Relaxed structures from a DFT study of B on O's site in Ga2O3 (R-3c)

They can include metastable forms and reference structures, such as a clean host or a free molecule. Learned potentials proposed many of the starting structures, and made any amorphous part.

A periodic cell (BGa32O47, charge +5), relaxed in HSE06:
80
Lattice="-4.9855 -8.6352 0 -9.971 0 0 -4.9855 -2.8784 -8.9624" pbc="T T T"
Ga -14.937 -8.603 -8.687
Ga -7.513 -4.311 -8.726
Ga -9.91 -8.679 -8.622
Ga -12.539 -4.306 -8.638
O -11.692 -8.711 -7.97
O -6.817 -2.72 -7.982
O -14.006 -10.078 -7.917
O -16.689 -8.669 -7.905
O -14.171 -7.018 -7.902
O -11.515 -5.687 -7.858
O -6.495 -5.675 -7.871
O -9.213 -4.433 -7.868
O -9.228 -7.063 -7.843
O -14.227 -4.426 -7.847
O -11.728 -2.747 -7.844
O -8.962 -10.129 -7.743
Ga -5.134 -2.873 -7.293
Ga -12.439 -7.185 -7.067
Ga -7.458 -7.088 -7.047
Ga -9.99 -2.878 -7.041
Ga -17.321 -9.857 -6.566
Ga -12.617 -10.02 -6.545
Ga -14.881 -5.738 -6.469
Ga -9.967 -5.727 -6.322
O -10.888 -10.107 -5.761
O -15.721 -10.175 -5.653
O -13.238 -8.454 -5.671
O -8.471 -2.883 -5.66
O -8.221 -8.48 -5.634
O -10.955 -7.182 -5.635
O -15.915 -7.108 -5.634
O -13.205 -5.818 -5.608
O -8.208 -5.847 -5.615
O -10.759 -4.175 -5.588
O -5.555 -3.785 -5.611
Ga -9.956 -8.624 -4.865
Ga -14.95 -8.597 -4.828
Ga -7.467 -4.293 -4.807
B -5.579 -2.494 -4.807
Ga -12.375 -4.466 -4.602
Ga -12.424 -7.262 -4.224
Ga -7.447 -7.17 -4.217
Ga -9.939 -2.866 -4.233
O -4.381 -1.923 -4.121
O -6.556 -2.82 -3.71
O -11.394 -8.66 -3.399
O -6.46 -8.615 -3.421
O -14.139 -7.376 -3.383
O -9.18 -7.403 -3.402
O -6.686 -5.564 -3.409
O -8.917 -4.29 -3.379
O -11.699 -3.013 -3.438
O -9.191 -1.31 -3.405
O -11.649 -5.712 -3.327
O -3.908 -4.459 -3.292
Ga -4.969 -5.873 -2.585
Ga -9.907 -5.765 -2.594
Ga -4.851 -2.972 -2.623
Ga -7.472 -1.413 -2.607
Ga -2.251 -1.446 -2.548
Ga -14.873 -8.641 -1.991
Ga -9.973 -8.519 -1.932
Ga -12.418 -4.445 -1.864
Ga -7.53 -4.384 -1.909
O -5.715 -1.578 -1.441
O -8.208 -8.843 -1.286
O -5.71 -4.243 -1.338
O -3.329 -2.797 -1.295
O -5.695 -7.067 -1.155
O -8.462 -5.808 -1.177
O -10.681 -4.442 -1.159
O -8.157 -2.728 -1.195
O -13.135 -8.811 -1.126
O -10.717 -7.048 -1.116
O -10.898 -1.437 -1.145
O -13.464 -5.81 -1.049
Ga -7.456 -7.216 -0.402
Ga -9.938 -2.891 -0.351
Ga -12.423 -7.224 -0.34
Ga -5.022 -2.869 -0.067

A periodic cell (BGa32O47, charge +4, net moment 1 μB), relaxed in HSE06:
80
Lattice="-4.9855 -8.6352 0 -9.971 0 0 -4.9855 -2.8784 -8.9624" pbc="T T T"
Ga -15.031 -8.703 -8.676
Ga -9.928 -8.661 -8.682
Ga -12.505 -4.27 -8.676
Ga -7.528 -4.367 -8.507
O -11.514 -5.728 -7.86
B -17.475 -10.101 -7.798
O -14.032 -10.091 -7.824
O -8.901 -10.111 -7.776
O -16.79 -8.901 -7.824
O -11.679 -8.811 -7.846
O -14.255 -7.107 -7.847
O -9.216 -7.105 -7.823
O -6.52 -5.815 -7.769
O -14.187 -4.407 -7.768
O -9.285 -4.433 -7.783
O -6.764 -2.757 -7.812
O -11.809 -2.672 -7.769
Ga -12.476 -7.217 -7.17
Ga -5.063 -2.885 -7.062
Ga -10.029 -2.847 -6.954
Ga -7.511 -7.283 -6.945
Ga -12.475 -10.109 -6.422
Ga -14.982 -5.789 -6.406
Ga -9.977 -5.753 -6.426
O -10.663 -10.242 -5.577
O -13.237 -8.541 -5.637
O -10.96 -7.219 -5.646
O -13.227 -5.899 -5.626
O -8.248 -5.928 -5.573
O -5.682 -4.16 -5.573
O -8.464 -2.9 -5.573
O -15.714 -10.236 -5.507
O -8.235 -8.545 -5.515
O -15.925 -7.236 -5.538
O -10.776 -4.216 -5.542
Ga -17.509 -10.206 -4.986
Ga -14.925 -8.661 -4.758
Ga -9.997 -8.6 -4.784
Ga -7.496 -4.357 -4.776
Ga -12.425 -4.484 -4.659
Ga -12.47 -7.254 -4.426
Ga -7.487 -7.188 -4.136
Ga -9.915 -2.905 -4.142
Ga -5.116 -2.929 -4.095
O -4.085 -1.416 -3.495
O -6.547 -8.712 -3.364
O -6.73 -5.629 -3.355
O -3.982 -4.298 -3.394
O -11.743 -2.945 -3.394
O -11.552 -8.597 -3.287
O -9.235 -7.39 -3.335
O -11.75 -5.767 -3.266
O -9.001 -4.346 -3.336
O -6.785 -3.028 -3.327
O -9.243 -1.3 -3.332
O -14.069 -7.303 -3.249
Ga -9.929 -5.775 -2.526
Ga -5.034 -5.733 -2.531
Ga -7.524 -1.491 -2.508
Ga -2.495 -1.44 -2.283
Ga -15.025 -8.709 -1.898
Ga -9.939 -8.636 -1.89
Ga -12.502 -4.256 -1.857
Ga -7.51 -4.332 -1.895
Ga -12.508 -7.203 -1.757
O -10.753 -7.086 -1.159
O -13.474 -5.732 -1.16
O -13.258 -8.786 -1.143
O -8.254 -8.782 -1.062
O -5.74 -7.104 -1.112
O -8.487 -5.782 -1.102
O -10.775 -4.473 -1.114
O -5.755 -4.46 -1.121
O -8.266 -2.755 -1.084
O -5.969 -1.426 -1.139
O -3.292 -2.745 -1.047
O -10.973 -1.477 -1.022
Ga -7.486 -7.192 -0.276
Ga -9.988 -2.937 -0.254
Ga -5.052 -2.887 -0.262

A periodic cell (BGa32O47, charge +3), relaxed in HSE06:
80
Lattice="-4.9855 -8.6352 0 -9.971 0 0 -4.9855 -2.8784 -8.9624" pbc="T T T"
Ga -15.016 -8.704 -8.687
Ga -9.924 -8.657 -8.689
Ga -12.502 -4.273 -8.69
Ga -7.517 -4.364 -8.545
B -17.462 -10.098 -7.855
O -11.511 -5.73 -7.852
O -14.028 -10.088 -7.81
O -8.885 -10.111 -7.793
O -16.784 -8.901 -7.837
O -11.677 -8.805 -7.835
O -14.245 -7.105 -7.842
O -9.215 -7.115 -7.808
O -6.519 -5.817 -7.766
O -14.184 -4.405 -7.778
O -9.27 -4.437 -7.777
O -6.75 -2.757 -7.8
O -11.791 -2.662 -7.798
Ga -12.472 -7.215 -7.162
Ga -5.051 -2.895 -7.027
Ga -7.512 -7.289 -6.932
Ga -10.009 -2.855 -6.933
Ga -12.475 -10.096 -6.405
Ga -14.99 -5.793 -6.406
Ga -9.978 -5.754 -6.411
O -10.674 -10.232 -5.568
O -13.251 -8.524 -5.625
O -10.957 -7.223 -5.637
O -13.232 -5.863 -5.628
O -8.246 -5.943 -5.566
O -5.697 -4.168 -5.568
O -8.464 -2.896 -5.563
O -15.744 -10.254 -5.491
O -8.218 -8.598 -5.491
O -15.93 -7.25 -5.548
O -10.767 -4.221 -5.536
Ga -12.649 -1.778 -5.308
Ga -7.498 -4.359 -4.772
Ga -12.536 -4.298 -4.781
Ga -14.954 -8.691 -4.748
Ga -9.986 -8.602 -4.749
Ga -12.48 -7.196 -4.428
Ga -7.471 -7.215 -4.124
Ga -9.952 -2.917 -4.115
Ga -5.097 -2.9 -4.08
O -6.726 -5.633 -3.351
O -4.005 -4.289 -3.376
O -4.196 -1.358 -3.363
O -6.496 -8.665 -3.304
O -11.573 -8.58 -3.29
O -9.219 -7.375 -3.341
O -8.995 -4.353 -3.331
O -11.701 -3.003 -3.276
O -6.782 -3.024 -3.323
O -9.244 -1.312 -3.334
O -14.069 -7.285 -3.248
O -11.756 -5.771 -3.249
Ga -9.94 -5.785 -2.535
Ga -5.02 -5.723 -2.533
Ga -7.527 -1.478 -2.522
Ga -2.489 -1.447 -2.363
Ga -15.029 -8.69 -1.891
Ga -9.922 -8.678 -1.899
Ga -12.473 -4.253 -1.893
Ga -7.508 -4.333 -1.894
Ga -12.484 -7.189 -1.798
O -13.255 -8.772 -1.157
O -10.729 -7.113 -1.161
O -13.458 -5.725 -1.159
O -8.23 -8.785 -1.059
O -5.726 -7.085 -1.083
O -8.474 -5.789 -1.098
O -10.756 -4.497 -1.085
O -5.754 -4.454 -1.112
O -8.27 -2.755 -1.086
O -5.988 -1.429 -1.109
O -3.285 -2.747 -1.042
O -10.971 -1.473 -1.019
Ga -7.475 -7.199 -0.268
Ga -9.993 -2.938 -0.259
Ga -5.037 -2.882 -0.26

A periodic cell (BGa32O47, charge +2, net moment 1 μB), relaxed in HSE06:
80
Lattice="-4.9855 -8.6352 0 -9.971 0 0 -4.9855 -2.8784 -8.9624" pbc="T T T"
Ga -14.98 -8.678 -8.667
Ga -9.991 -8.627 -8.694
Ga -12.498 -4.346 -8.688
Ga -7.517 -4.37 -8.582
O -8.926 -10.159 -7.961
O -16.823 -8.921 -7.874
O -11.753 -2.68 -7.934
O -14.029 -10.089 -7.815
O -11.701 -8.798 -7.828
O -14.236 -7.098 -7.83
O -9.218 -7.119 -7.813
O -11.505 -5.757 -7.846
O -6.518 -5.812 -7.791
O -14.183 -4.415 -7.78
O -9.263 -4.446 -7.81
O -6.768 -2.76 -7.831
B -17.501 -10.158 -7.501
Ga -5.064 -2.89 -7.075
Ga -12.475 -7.213 -7.041
Ga -10.009 -2.866 -6.953
Ga -7.51 -7.288 -6.942
Ga -12.473 -10.09 -6.41
Ga -14.982 -5.792 -6.406
Ga -9.977 -5.755 -6.415
O -10.642 -10.25 -5.627
O -13.21 -8.521 -5.601
O -15.951 -7.247 -5.592
O -10.97 -7.191 -5.607
O -13.239 -5.896 -5.603
O -8.248 -5.913 -5.583
O -10.746 -4.188 -5.593
O -5.697 -4.174 -5.586
O -8.439 -2.895 -5.58
O -15.676 -10.24 -5.471
O -8.247 -8.521 -5.461
Ga -12.62 -1.75 -5.399
Ga -14.93 -8.64 -4.754
Ga -10.015 -8.606 -4.767
Ga -7.489 -4.35 -4.78
Ga -12.5 -4.327 -4.778
Ga -12.474 -7.193 -4.226
Ga -7.499 -7.212 -4.131
Ga -9.94 -2.889 -4.125
Ga -5.063 -2.913 -4.11
O -11.486 -8.652 -3.374
O -11.73 -5.63 -3.354
O -6.738 -5.633 -3.363
O -4.021 -4.31 -3.362
O -4.189 -1.367 -3.381
O -6.518 -8.665 -3.318
O -14.193 -7.328 -3.348
O -9.235 -7.343 -3.327
O -8.994 -4.335 -3.335
O -11.674 -2.986 -3.269
O -6.759 -3.027 -3.342
O -9.216 -1.311 -3.327
Ga -9.976 -5.763 -2.557
Ga -5.018 -5.763 -2.567
Ga -7.493 -1.461 -2.554
Ga -2.492 -1.449 -2.396
Ga -9.949 -8.674 -1.958
Ga -12.464 -4.277 -1.954
Ga -15.02 -8.672 -1.95
Ga -7.509 -4.336 -1.906
O -13.257 -8.815 -1.177
O -10.711 -7.091 -1.173
O -13.482 -5.719 -1.181
O -8.255 -8.79 -1.087
O -5.747 -7.081 -1.107
O -8.477 -5.783 -1.101
O -10.762 -4.504 -1.076
O -5.759 -4.456 -1.115
O -8.27 -2.767 -1.088
O -3.275 -2.766 -1.065
O -5.988 -1.443 -1.129
O -10.964 -1.456 -1.037
Ga -12.491 -7.202 -0.861
Ga -7.493 -7.213 -0.29
Ga -10.004 -2.93 -0.271
Ga -5.022 -2.884 -0.276

A periodic cell (BGa32O47, charge +1), relaxed in HSE06:
80
Lattice="-4.9855 -8.6352 0 -9.971 0 0 -4.9855 -2.8784 -8.9624" pbc="T T T"
Ga -15.001 -8.678 -8.662
Ga -9.988 -8.63 -8.696
Ga -12.487 -4.342 -8.705
Ga -7.518 -4.371 -8.588
O -8.946 -10.176 -8.067
O -11.74 -2.668 -8.017
O -16.839 -8.911 -7.898
O -14.03 -10.083 -7.814
O -11.702 -8.799 -7.827
O -14.235 -7.098 -7.828
O -9.224 -7.117 -7.807
O -11.506 -5.757 -7.843
O -6.518 -5.816 -7.791
O -14.172 -4.419 -7.786
O -9.268 -4.441 -7.812
O -6.77 -2.757 -7.833
B -17.532 -10.175 -7.436
Ga -5.05 -2.875 -7.104
Ga -12.476 -7.212 -7.028
Ga -10.032 -2.856 -6.96
Ga -7.513 -7.307 -6.934
Ga -12.466 -10.095 -6.408
Ga -14.982 -5.795 -6.406
Ga -9.975 -5.746 -6.406
O -10.613 -10.24 -5.65
O -13.207 -8.526 -5.599
O -15.948 -7.253 -5.591
O -10.971 -7.187 -5.605
O -13.244 -5.899 -5.596
O -8.242 -5.897 -5.583
O -10.753 -4.181 -5.599
O -5.694 -4.176 -5.603
O -8.431 -2.896 -5.583
O -15.664 -10.263 -5.456
Ga -12.646 -1.781 -5.493
O -8.253 -8.488 -5.427
Ga -10.011 -8.598 -4.751
Ga -12.551 -4.27 -4.783
Ga -7.472 -4.338 -4.782
Ga -14.935 -8.655 -4.749
Ga -12.476 -7.172 -4.215
Ga -7.501 -7.214 -4.126
Ga -9.953 -2.901 -4.127
Ga -5.004 -2.921 -4.129
O -11.489 -8.644 -3.383
O -14.197 -7.338 -3.351
O -11.728 -5.62 -3.357
O -6.738 -5.634 -3.363
O -6.732 -3.025 -3.358
O -6.508 -8.661 -3.306
O -9.236 -7.327 -3.314
O -8.986 -4.336 -3.336
O -4.039 -4.332 -3.305
O -9.211 -1.323 -3.331
O -4.212 -1.344 -3.339
O -11.645 -2.995 -3.205
Ga -5.021 -5.78 -2.551
Ga -7.482 -1.465 -2.569
Ga -9.985 -5.756 -2.547
Ga -2.491 -1.45 -2.418
Ga -9.95 -8.673 -1.952
Ga -15.008 -8.675 -1.948
Ga -12.468 -4.293 -1.948
Ga -7.504 -4.339 -1.915
O -13.245 -8.828 -1.203
O -10.713 -7.085 -1.18
O -13.482 -5.732 -1.178
O -8.252 -8.789 -1.079
O -5.762 -7.081 -1.123
O -8.476 -5.776 -1.097
O -10.758 -4.505 -1.066
O -5.768 -4.459 -1.099
O -8.267 -2.775 -1.096
O -3.271 -2.766 -1.057
O -5.986 -1.456 -1.133
O -10.959 -1.446 -1.023
Ga -12.491 -7.216 -0.762
Ga -7.503 -7.208 -0.29
Ga -10 -2.927 -0.271
Ga -5.017 -2.889 -0.273

A periodic cell (BGa32O47, net moment 1 μB), relaxed in HSE06:
80
Lattice="-4.9855 -8.6352 0 -9.971 0 0 -4.9855 -2.8784 -8.9624" pbc="T T T"
Ga -10.055 -8.562 -8.722
Ga -12.507 -4.448 -8.709
Ga -7.489 -4.304 -8.674
Ga -14.996 -8.68 -8.628
O -9.122 -9.998 -8.06
O -6.523 -5.745 -7.851
O -14.258 -4.532 -7.902
O -9.218 -4.436 -7.857
O -6.713 -2.741 -7.853
O -14.014 -10.127 -7.837
O -16.739 -8.789 -7.769
O -11.75 -8.774 -7.85
O -14.236 -7.116 -7.84
O -9.218 -7.042 -7.847
O -11.49 -5.816 -7.833
O -11.86 -3.05 -7.602
Ga -4.93 -2.812 -7.111
Ga -12.495 -7.228 -7.002
Ga -7.485 -7.129 -7.026
Ga -9.95 -2.919 -6.928
Ga -12.426 -10.097 -6.429
Ga -9.949 -5.787 -6.415
Ga -14.947 -5.744 -6.427
B -12.794 -3.015 -6.386
Ga -17.365 -9.778 -6.125
O -15.56 -10.153 -5.558
O -10.65 -10.219 -5.602
O -13.158 -8.554 -5.578
O -15.922 -7.186 -5.596
O -10.931 -7.208 -5.583
O -13.236 -6.017 -5.597
O -8.199 -5.844 -5.602
O -5.695 -4.16 -5.587
O -8.391 -2.863 -5.579
O -8.283 -8.309 -5.533
O -10.538 -4.231 -5.528
Ga -12.452 -4.355 -4.899
Ga -7.465 -4.303 -4.788
Ga -14.883 -8.584 -4.748
Ga -9.995 -8.63 -4.731
Ga -12.442 -7.191 -4.179
Ga -7.484 -7.148 -4.141
Ga -9.954 -2.866 -4.135
Ga -5.067 -2.891 -4.141
O -6.513 -8.627 -3.385
O -11.709 -5.607 -3.389
O -6.716 -5.591 -3.365
O -4.022 -4.29 -3.409
O -4.204 -1.341 -3.434
O -11.471 -8.63 -3.33
O -14.18 -7.326 -3.348
O -9.239 -7.304 -3.291
O -8.978 -4.308 -3.318
O -11.684 -2.979 -3.335
O -6.749 -2.985 -3.337
O -9.206 -1.294 -3.31
Ga -4.975 -5.745 -2.561
Ga -9.996 -5.724 -2.521
Ga -7.49 -1.421 -2.518
Ga -2.495 -1.428 -2.541
Ga -12.478 -4.281 -2.01
Ga -14.971 -8.628 -1.922
Ga -10.007 -8.596 -1.891
Ga -7.508 -4.337 -1.938
O -5.815 -7.052 -1.205
O -13.465 -5.699 -1.191
O -13.228 -8.775 -1.089
O -8.263 -8.768 -1.132
O -8.498 -5.773 -1.107
O -10.767 -4.472 -1.113
O -5.766 -4.421 -1.126
O -8.261 -2.779 -1.123
O -3.267 -2.737 -1.138
O -10.977 -1.429 -1.118
O -5.974 -1.441 -1.114
O -10.818 -7.098 -1.014
Ga -7.505 -7.203 -0.304
Ga -12.595 -7.141 -0.267
Ga -10.018 -2.91 -0.306
Ga -4.976 -2.86 -0.286

A periodic cell (BGa32O47, charge -1), relaxed in HSE06:
80
Lattice="-4.9855 -8.6352 0 -9.971 0 0 -4.9855 -2.8784 -8.9624" pbc="T T T"
Ga -14.98 -8.643 -8.671
Ga -10.013 -8.602 -8.686
Ga -12.491 -4.318 -8.654
Ga -7.477 -4.318 -8.666
O -9.058 -10.025 -7.971
O -14.001 -10.087 -7.863
O -11.754 -8.744 -7.874
O -9.224 -7.05 -7.855
O -6.507 -5.766 -7.854
O -9.208 -4.451 -7.865
O -11.651 -2.769 -7.944
O -6.749 -2.736 -7.857
O -16.701 -8.768 -7.816
O -14.229 -7.063 -7.85
O -11.5 -5.75 -7.838
O -14.188 -4.398 -7.746
Ga -12.49 -7.194 -7.019
Ga -7.493 -7.184 -7.01
Ga -9.982 -2.914 -7.016
Ga -5.034 -2.732 -6.974
Ga -12.55 -10.064 -6.44
Ga -17.378 -10.024 -6.426
Ga -9.978 -5.793 -6.439
Ga -14.973 -5.733 -6.403
O -15.616 -10.185 -5.608
O -10.88 -10.138 -5.615
O -13.253 -8.506 -5.605
O -8.254 -8.447 -5.609
O -15.947 -7.198 -5.596
O -10.963 -7.217 -5.608
O -13.236 -5.968 -5.595
O -8.268 -5.912 -5.6
O -5.897 -4.281 -5.592
O -10.636 -4.232 -5.597
B -13.376 -2.887 -5.605
O -8.473 -2.891 -5.602
Ga -9.989 -8.682 -4.803
Ga -14.961 -8.621 -4.765
Ga -12.396 -4.387 -4.772
Ga -7.565 -4.353 -4.766
Ga -12.477 -7.229 -4.195
Ga -7.504 -7.219 -4.186
Ga -5.036 -3.049 -4.229
Ga -9.981 -2.865 -4.188
O -4.215 -1.383 -3.466
O -6.513 -8.663 -3.37
O -11.491 -8.647 -3.352
O -9.241 -7.348 -3.353
O -11.718 -5.643 -3.384
O -14.207 -7.359 -3.349
O -6.769 -5.666 -3.331
O -9.015 -4.327 -3.343
O -11.647 -3.01 -3.258
O -6.749 -3.04 -3.349
O -9.21 -1.324 -3.338
O -4.072 -4.39 -3.236
Ga -2.519 -1.461 -2.552
Ga -9.994 -5.771 -2.532
Ga -5.028 -5.813 -2.516
Ga -7.476 -1.459 -2.539
Ga -9.995 -8.633 -1.956
Ga -14.967 -8.666 -1.936
Ga -12.505 -4.326 -1.943
Ga -7.5 -4.33 -1.936
O -8.257 -8.777 -1.152
O -5.787 -7.09 -1.16
O -5.963 -1.462 -1.165
O -13.231 -8.796 -1.125
O -10.759 -7.068 -1.135
O -13.445 -5.768 -1.119
O -8.489 -5.769 -1.121
O -10.756 -4.473 -1.106
O -5.784 -4.451 -1.084
O -8.257 -2.764 -1.091
O -3.262 -2.745 -1.119
O -10.952 -1.438 -1.08
Ga -12.507 -7.212 -0.296
Ga -7.501 -7.207 -0.306
Ga -9.996 -2.902 -0.287
Ga -4.995 -2.871 -0.306

A periodic cell (BGa32O47, charge -2, net moment 1 μB), relaxed in HSE06:
80
Lattice="-4.9855 -8.6352 0 -9.971 0 0 -4.9855 -2.8784 -8.9624" pbc="T T T"
Ga -14.964 -8.646 -8.673
Ga -9.985 -8.587 -8.693
Ga -12.469 -4.315 -8.658
Ga -7.445 -4.303 -8.664
O -9.04 -10.009 -8.001
O -11.623 -2.768 -7.958
O -13.97 -10.081 -7.859
O -11.726 -8.734 -7.883
O -14.208 -7.09 -7.858
O -9.204 -7.039 -7.853
O -6.505 -5.779 -7.87
O -14.21 -4.491 -7.883
O -9.183 -4.44 -7.867
O -16.679 -8.774 -7.797
O -11.479 -5.746 -7.836
O -6.697 -2.73 -7.848
Ga -12.474 -7.196 -7.024
Ga -7.471 -7.185 -7.01
Ga -9.964 -2.898 -7.022
Ga -4.947 -2.771 -6.987
Ga -12.5 -10.065 -6.438
Ga -17.382 -10.032 -6.358
Ga -9.948 -5.782 -6.438
Ga -14.957 -5.73 -6.431
O -15.585 -10.178 -5.606
O -10.85 -10.094 -5.609
O -13.226 -8.508 -5.609
O -8.241 -8.41 -5.595
O -15.925 -7.193 -5.6
O -10.939 -7.198 -5.609
O -13.225 -5.983 -5.617
O -8.24 -5.887 -5.603
O -5.867 -4.3 -5.606
O -10.602 -4.216 -5.605
B -13.411 -2.876 -5.605
O -8.442 -2.878 -5.606
Ga -12.399 -4.36 -4.853
Ga -9.971 -8.662 -4.781
Ga -14.933 -8.608 -4.773
Ga -7.515 -4.327 -4.776
Ga -12.456 -7.204 -4.201
Ga -7.489 -7.194 -4.188
Ga -4.948 -2.985 -4.225
Ga -9.964 -2.856 -4.19
O -6.494 -8.642 -3.376
O -14.187 -7.346 -3.358
O -9.221 -7.296 -3.352
O -11.695 -5.612 -3.413
O -8.984 -4.308 -3.356
O -6.695 -3.02 -3.364
O -11.49 -8.611 -3.343
O -6.742 -5.651 -3.329
O -11.619 -2.983 -3.252
O -9.185 -1.31 -3.344
O -4.24 -1.26 -3.329
O -4.053 -4.381 -3.213
Ga -2.498 -1.439 -2.552
Ga -5 -5.801 -2.518
Ga -9.978 -5.743 -2.538
Ga -7.446 -1.45 -2.547
Ga -12.485 -4.309 -1.975
Ga -7.469 -4.324 -1.951
Ga -14.942 -8.656 -1.943
Ga -9.963 -8.624 -1.945
O -5.763 -7.076 -1.173
O -13.212 -8.785 -1.131
O -8.223 -8.748 -1.117
O -10.736 -7.054 -1.132
O -13.408 -5.755 -1.124
O -8.46 -5.756 -1.124
O -10.733 -4.462 -1.118
O -5.761 -4.438 -1.078
O -8.224 -2.768 -1.133
O -3.243 -2.732 -1.119
O -5.956 -1.451 -1.145
O -10.942 -1.425 -1.102
Ga -12.487 -7.204 -0.275
Ga -7.469 -7.188 -0.299
Ga -9.963 -2.888 -0.304
Ga -4.97 -2.856 -0.307

A periodic cell (BGa32O47, charge -3), relaxed in HSE06:
80
Lattice="-4.9855 -8.6352 0 -9.971 0 0 -4.9855 -2.8784 -8.9624" pbc="T T T"
Ga -14.976 -8.665 -8.665
Ga -9.984 -8.581 -8.692
Ga -7.442 -4.301 -8.662
Ga -12.476 -4.322 -8.645
O -9.05 -9.992 -8.01
O -14.23 -4.58 -7.962
O -11.619 -2.782 -7.962
O -11.729 -8.736 -7.893
O -14.216 -7.128 -7.864
O -6.525 -5.801 -7.891
O -9.184 -4.441 -7.866
O -13.969 -10.089 -7.848
O -16.68 -8.786 -7.768
O -9.207 -7.036 -7.847
O -11.486 -5.756 -7.827
O -6.679 -2.738 -7.843
Ga -12.485 -7.215 -7.026
Ga -7.473 -7.192 -7.006
Ga -9.975 -2.898 -7.018
Ga -4.895 -2.828 -7
Ga -14.968 -5.735 -6.452
Ga -12.485 -10.082 -6.431
Ga -9.945 -5.789 -6.432
Ga -17.421 -10.031 -6.244
O -15.58 -10.183 -5.594
O -10.863 -10.055 -5.6
O -13.23 -8.526 -5.607
O -8.259 -8.369 -5.577
O -15.929 -7.2 -5.599
O -10.944 -7.196 -5.606
O -13.243 -6.03 -5.631
O -8.241 -5.873 -5.6
O -5.88 -4.341 -5.619
O -10.595 -4.218 -5.612
B -13.472 -2.879 -5.593
O -8.442 -2.88 -5.602
Ga -12.432 -4.371 -4.972
Ga -9.982 -8.662 -4.758
Ga -14.933 -8.607 -4.774
Ga -7.496 -4.313 -4.777
Ga -12.459 -7.202 -4.199
Ga -7.502 -7.179 -4.182
Ga -9.975 -2.861 -4.186
Ga -4.889 -2.93 -4.188
O -6.501 -8.635 -3.378
O -14.191 -7.354 -3.357
O -11.699 -5.605 -3.437
O -8.982 -4.303 -3.361
O -6.676 -3.015 -3.365
O -11.51 -8.595 -3.321
O -9.23 -7.262 -3.344
O -6.744 -5.653 -3.315
O -9.187 -1.313 -3.338
O -4.067 -4.403 -3.191
O -11.613 -2.972 -3.236
O -4.26 -1.175 -3.242
Ga -2.504 -1.435 -2.559
Ga -5.001 -5.814 -2.51
Ga -9.99 -5.728 -2.544
Ga -7.443 -1.456 -2.543
Ga -12.499 -4.313 -2.016
Ga -7.465 -4.332 -1.957
Ga -14.941 -8.663 -1.94
Ga -9.968 -8.606 -1.905
O -5.765 -7.081 -1.179
O -8.22 -2.784 -1.161
O -13.22 -8.788 -1.119
O -8.221 -8.734 -1.083
O -10.747 -7.049 -1.114
O -13.397 -5.758 -1.12
O -8.462 -5.759 -1.123
O -10.742 -4.474 -1.131
O -5.764 -4.437 -1.064
O -3.252 -2.731 -1.126
O -5.969 -1.454 -1.127
O -10.954 -1.424 -1.111
Ga -7.464 -7.184 -0.286
Ga -9.967 -2.909 -0.339
Ga -4.97 -2.853 -0.302
Ga -12.5 -7.203 -0.23

A periodic cell (BGa32O47, charge -1), relaxed in HSE06:
80
Lattice="-4.9855 -8.6352 0 -9.971 0 0 -4.9855 -2.8784 -8.9624" pbc="T T T"
Ga -14.98 -8.653 -8.667
Ga -10.008 -8.597 -8.69
Ga -12.481 -4.327 -8.664
Ga -7.494 -4.319 -8.669
O -9.05 -10.025 -7.981
O -13.991 -10.088 -7.853
O -11.737 -8.765 -7.858
O -14.225 -7.088 -7.851
O -6.518 -5.762 -7.852
O -14.226 -4.477 -7.87
O -11.68 -2.761 -7.928
O -6.733 -2.75 -7.853
O -16.709 -8.756 -7.825
O -9.232 -7.046 -7.845
O -11.507 -5.758 -7.828
O -9.226 -4.444 -7.849
Ga -4.982 -2.816 -7.075
Ga -12.489 -7.216 -7.018
Ga -7.495 -7.172 -7.014
Ga -9.999 -2.89 -7.014
Ga -12.486 -10.096 -6.43
Ga -17.454 -9.987 -6.438
Ga -14.97 -5.752 -6.427
Ga -9.98 -5.776 -6.422
O -15.668 -10.201 -5.616
O -10.772 -10.186 -5.608
O -13.232 -8.545 -5.602
O -8.269 -8.413 -5.604
O -15.947 -7.199 -5.6
O -10.962 -7.217 -5.603
O -13.251 -6.006 -5.601
O -8.245 -5.874 -5.605
O -10.681 -4.218 -5.589
O -5.787 -4.233 -5.596
B -13.392 -2.892 -5.602
O -8.463 -2.891 -5.601
Ga -9.986 -8.663 -4.778
Ga -14.965 -8.64 -4.784
Ga -12.467 -4.429 -4.772
Ga -7.501 -4.321 -4.774
Ga -12.48 -7.244 -4.189
Ga -7.504 -7.197 -4.187
Ga -10 -2.887 -4.189
Ga -4.983 -2.961 -4.13
O -11.503 -8.652 -3.352
O -6.521 -8.653 -3.379
O -14.216 -7.364 -3.358
O -9.238 -7.322 -3.353
O -11.727 -5.655 -3.379
O -9.005 -4.324 -3.352
O -6.733 -3.026 -3.351
O -9.227 -1.331 -3.354
O -6.752 -5.645 -3.346
O -11.677 -3.014 -3.273
O -4.255 -1.299 -3.335
O -4.064 -4.388 -3.226
Ga -9.994 -5.761 -2.537
Ga -5.023 -5.815 -2.515
Ga -7.495 -1.459 -2.535
Ga -2.509 -1.451 -2.54
Ga -14.975 -8.664 -1.953
Ga -9.989 -8.641 -1.939
Ga -12.5 -4.323 -1.939
Ga -7.5 -4.337 -1.942
O -5.786 -7.087 -1.161
O -13.242 -8.792 -1.135
O -8.251 -8.767 -1.119
O -10.757 -7.071 -1.131
O -13.448 -5.768 -1.121
O -8.483 -5.769 -1.121
O -10.754 -4.47 -1.112
O -5.784 -4.452 -1.082
O -8.252 -2.773 -1.124
O -3.272 -2.747 -1.108
O -5.983 -1.459 -1.133
O -10.97 -1.44 -1.107
Ga -12.501 -7.213 -0.305
Ga -7.501 -7.201 -0.3
Ga -9.99 -2.896 -0.304
Ga -5.004 -2.872 -0.29
